Relaxed structures: LuVO4

In LuVO4, one Lu atom in 4 was replaced by Sc, Sn or La. All runs used one cell of 24 atoms, in which the atoms and the lattice relaxed.

LuVO4 (C2/c), relaxed in r2SCAN (VASP):
{"group": "C2/c", "cell": {"a": 7.044, "b": 11.006, "c": 4.982, "beta": 134.98}, "sites": [["Lu", "4e", 0, 0.125, 0.75], ["O", "8f", 0.1501, 0.2936, 0.1442], ["O", "8f", 0.244, 0.0436, 0.3439], ["V", "4e", 0, 0.3751, 0.25]]}

LuVO4 (started in C2/c), relaxed in PBEsol (VASP) (doubtful: it relaxed to a cell whose proportions differ from the given one's by over 8%):
{"group": "I4_1/a", "origin": 2, "cell": {"a": 4.963, "c": 10.953}, "sites": [["Lu", "4a", 0, 0.25, 0.125], ["O", "16f", 0.1507, 0.4933, 0.2932], ["V", "4b", 0, 0.25, 0.625]]}

Sc substituting for Lu in LuVO4 (C2/c), 1 in 4, relaxed in r2SCAN (VASP):
24
Lattice="-2.4758 -2.4746 -5.4592 2.4758 2.4746 -5.4592 4.9568 -4.9543 0" pbc="T T T"
O 3.772 -3.205 -10.008
O 1.226 -1.708 -10.023
V 2.48 -4.953 -8.185
O 3.266 -3.658 -7.335
O 1.726 -1.255 -7.283
O 0.776 -3.698 -6.366
O 5.675 -3.667 -6.357
O -0.773 -1.254 -6.366
O 4.236 -1.29 -6.357
V 0.015 -4.96 -5.457
V 4.944 -4.946 -5.457
Lu 2.493 -2.488 -5.459
Lu 7.418 -2.469 -5.459
O 1.252 -0.769 -4.564
O 3.663 -4.227 -4.549
O 1.304 -3.257 -3.581
O 6.203 -3.241 -3.639
O -1.302 -1.695 -3.581
O 3.708 -1.716 -3.639
Sc 2.48 -4.953 -2.732
V 0.001 -2.476 -2.735
Lu 2.477 -0.001 -2.731
O 4.169 -3.773 -1.876
O 0.753 -1.222 -1.823

Sc substituting for Lu in LuVO4 (C2/c), 1 in 4, relaxed in PBEsol (VASP) (doubtful: it relaxed to a cell whose proportions differ from the given one's by over 8%):
24
Lattice="-2.466 -2.4653 -5.429 2.466 2.4653 -5.429 4.9349 -4.9334 0" pbc="T T T"
O 1.218 -1.697 -9.963
O 3.761 -3.19 -9.947
V 2.468 -4.933 -8.138
O 3.257 -3.638 -7.292
O 1.715 -1.253 -7.237
O 0.776 -3.681 -6.337
O 5.651 -3.645 -6.326
O -0.774 -1.251 -6.337
O 4.217 -1.29 -6.326
V 0.013 -4.941 -5.427
V 4.923 -4.924 -5.427
Lu 2.482 -2.48 -5.429
O 3.641 -4.21 -4.518
O 1.25 -0.77 -4.534
O 1.304 -3.247 -3.563
O 6.178 -3.229 -3.624
O -1.303 -1.685 -3.563
O 3.69 -1.706 -3.624
Sc 2.468 -4.933 -2.715
V 0.001 -2.466 -2.721
Lu 2.467 -0.001 -2.716
O 4.146 -3.763 -1.863
O 0.752 -1.214 -1.808
Lu 4.92 -4.92 0

Sn substituting for Lu in LuVO4 (C2/c), 1 in 4, relaxed in r2SCAN (VASP):
24
Lattice="-2.4803 -2.4729 -5.4862 2.4803 2.4729 -5.4862 4.9792 -4.9643 0" pbc="T T T"
O 3.784 -3.237 -10.069
O 1.237 -1.698 -10.071
Sn 4.975 -2.487 -8.221
V 2.485 -0.005 -8.222
O 3.285 -3.673 -7.365
O 1.726 -1.263 -7.321
O 0.785 -3.696 -6.39
O 5.718 -3.681 -6.378
O -0.776 -1.259 -6.39
O 4.231 -1.292 -6.378
V 0.022 -4.954 -5.48
V 4.966 -4.965 -5.48
Lu 2.491 -2.481 -5.487
Lu 2.479 2.472 -5.487
O 3.684 -4.21 -4.583
O 1.253 -0.784 -4.585
O 6.245 -3.263 -3.659
O 3.704 -1.711 -3.659
O 1.312 -3.276 -3.603
O -1.302 -1.679 -3.603
V 4.975 -2.487 -2.78
Lu 2.485 -0.005 -2.746
O 4.183 -3.774 -1.879
O 0.764 -1.219 -1.835

Sn substituting for Lu in LuVO4 (C2/c), 1 in 4, relaxed in PBEsol (VASP) (doubtful: it relaxed to a cell whose proportions differ from the given one's by over 8%):
24
Lattice="-2.4741 -2.4639 -5.469 2.4741 2.4639 -5.469 4.9759 -4.9556 0" pbc="T T T"
O 3.777 -3.243 -10.033
O 1.224 -1.702 -10.04
Sn 4.969 -2.485 -8.196
V 2.481 -0.007 -8.196
O 3.266 -3.681 -7.322
O 1.728 -1.272 -7.3
O 0.777 -3.678 -6.367
O 5.719 -3.683 -6.362
O -0.763 -1.263 -6.367
O 4.219 -1.287 -6.362
V 4.964 -4.958 -5.457
V 0.026 -4.939 -5.457
Lu 2.485 -2.473 -5.47
Lu 2.477 2.459 -5.47
O 3.687 -4.191 -4.564
O 1.263 -0.776 -4.571
O 1.298 -3.256 -3.614
O 6.249 -3.26 -3.648
O -1.284 -1.686 -3.614
O 3.689 -1.71 -3.648
V 4.969 -2.485 -2.778
Lu 2.481 -0.007 -2.738
O 4.198 -3.752 -1.853
O 0.76 -1.205 -1.831

La substituting for Lu in LuVO4 (C2/c), 1 in 4, relaxed in r2SCAN (VASP):
24
Lattice="-2.5188 -2.5122 -5.6173 2.5188 2.5122 -5.6173 5.05 -5.0366 0" pbc="T T T"
O 3.76 -3.317 -10.388
O 1.204 -1.789 -10.317
V 2.528 -5.034 -8.414
Lu 0.003 -2.515 -8.423
O 1.789 -1.309 -7.562
O 3.194 -3.785 -7.441
O 5.876 -3.804 -6.489
O 0.7 -3.723 -6.509
O -0.694 -1.307 -6.509
O 4.218 -1.239 -6.489
Lu -2.49 -2.535 -5.619
Lu 2.497 -2.496 -5.619
V 0.031 -0.024 -5.61
V 5.013 0.017 -5.61
O 3.815 -4.238 -4.77
O 1.321 -0.729 -4.699
O 1.23 -3.214 -3.806
O -1.224 -1.816 -3.806
O 6.377 -3.233 -3.665
O 3.717 -1.81 -3.665
La 2.528 -5.034 -2.811
V 0.003 -2.515 -2.826
O 0.736 -1.21 -1.945
O 4.381 -3.77 -1.824

La substituting for Lu in LuVO4 (C2/c), 1 in 4, relaxed in PBEsol (VASP) (doubtful: it relaxed to a cell whose proportions differ from the given one's by over 8%):
24
Lattice="-2.5072 -2.5015 -5.5858 2.5072 2.5015 -5.5858 5.0248 -5.0134 0" pbc="T T T"
O 3.747 -3.307 -10.323
O 1.195 -1.78 -10.256
V 2.515 -5.011 -8.369
Lu 0.003 -2.504 -8.378
O 1.775 -1.308 -7.514
O 3.183 -3.764 -7.395
O 5.849 -3.781 -6.459
O 0.701 -3.702 -6.476
O -0.696 -1.306 -6.476
O 4.195 -1.237 -6.459
Lu -2.478 -2.525 -5.587
Lu 2.483 -2.483 -5.587
V 0.028 -0.022 -5.58
V 4.991 0.017 -5.58
O 3.79 -4.213 -4.737
O 1.318 -0.727 -4.67
O 1.227 -3.204 -3.788
O -1.221 -1.804 -3.788
O 6.351 -3.222 -3.65
O 3.694 -1.797 -3.65
La 2.515 -5.011 -2.796
V 0.003 -2.504 -2.806
O 0.737 -1.199 -1.928
O 4.354 -3.756 -1.809
